Relaxed structures: Ti2MnIr2CuGa2

One point defect at a time was put into Ti2MnIr2CuGa2: Ti-on-Cu antisite; Ir-on-Cu antisite. The perfect cell has 32 atoms. Its lattice was held, and the atoms relaxed.

A neutral Ti-on-Cu antisite in Ti2MnIr2CuGa2 (P-4m2), 32-atom cell, spin-polarized, relaxed in r2SCAN:
{"group": "I-4m2", "cell": {"a": 8.455, "c": 12.192}, "sites": [["Cu", "2d", 0, 0.5, 0.75], ["Cu", "4e", 0, 0, 0.2493], ["Ga", "8i", 0, 0.2437, 0.1257], ["Ga", "8i", 0, 0.2525, 0.6275], ["Ir", "2a", 0, 0, 0], ["Ir", "2b", 0, 0, 0.5], ["Ir", "4f", 0, 0.5, 0.0027], ["Ir", "8h", 0.2496, 0.2504, 0.25], ["Mn", "8g", 0.2492, 0.2492, 0], ["Ti", "2c", 0, 0.5, 0.25], ["Ti", "8i", 0, 0.2459, 0.3735], ["Ti", "8i", 0, 0.2522, 0.8724]]}

A neutral Ti-on-Cu antisite in Ti2MnIr2CuGa2 (P-4m2), 32-atom cell, spin-polarized, relaxed in PBEsol:
{"group": "I-4m2", "cell": {"a": 8.41, "c": 12.15}, "sites": [["Cu", "2d", 0, 0.5, 0.75], ["Cu", "4e", 0, 0, 0.2486], ["Ga", "8i", 0, 0.2436, 0.1224], ["Ga", "8i", 0, 0.2524, 0.6242], ["Ir", "2a", 0, 0, 0], ["Ir", "2b", 0, 0, 0.5], ["Ir", "4f", 0, 0.5, 0.0044], ["Ir", "8h", 0.2492, 0.2508, 0.25], ["Mn", "8g", 0.25, 0.25, 0], ["Ti", "2c", 0, 0.5, 0.25], ["Ti", "8i", 0, 0.245, 0.3805], ["Ti", "8i", 0, 0.2529, 0.8802]]}

A neutral Ir-on-Cu antisite in Ti2MnIr2CuGa2 (P-4m2), 32-atom cell, relaxed in r2SCAN:
{"group": "I-4m2", "cell": {"a": 8.455, "c": 12.192}, "sites": [["Cu", "2d", 0, 0.5, 0.75], ["Cu", "4e", 0, 0, 0.2508], ["Ga", "8i", 0, 0.2465, 0.1226], ["Ga", "8i", 0, 0.252, 0.6232], ["Ir", "2a", 0, 0, 0], ["Ir", "2b", 0, 0, 0.5], ["Ir", "2c", 0, 0.5, 0.25], ["Ir", "4f", 0, 0.5, 0.0023], ["Ir", "8h", 0.2493, 0.2507, 0.75], ["Mn", "8g", 0.25, 0.25, 0.5], ["Ti", "8i", 0, 0.2488, 0.3798], ["Ti", "8i", 0, 0.2519, 0.8798]]}

A neutral Ir-on-Cu antisite in Ti2MnIr2CuGa2 (P-4m2), 32-atom cell, relaxed in PBEsol:
{"group": "I-4m2", "cell": {"a": 8.41, "c": 12.15}, "sites": [["Cu", "2d", 0, 0.5, 0.75], ["Cu", "4e", 0, 0, 0.251], ["Ga", "8i", 0, 0.246, 0.1231], ["Ga", "8i", 0, 0.2519, 0.6238], ["Ir", "2a", 0, 0, 0], ["Ir", "2b", 0, 0, 0.5], ["Ir", "2c", 0, 0.5, 0.25], ["Ir", "4f", 0, 0.5, 0.0024], ["Ir", "8h", 0.2494, 0.2506, 0.75], ["Mn", "8g", 0.25, 0.25, 0], ["Ti", "8i", 0, 0.2487, 0.3799], ["Ti", "8i", 0, 0.2518, 0.8798]]}
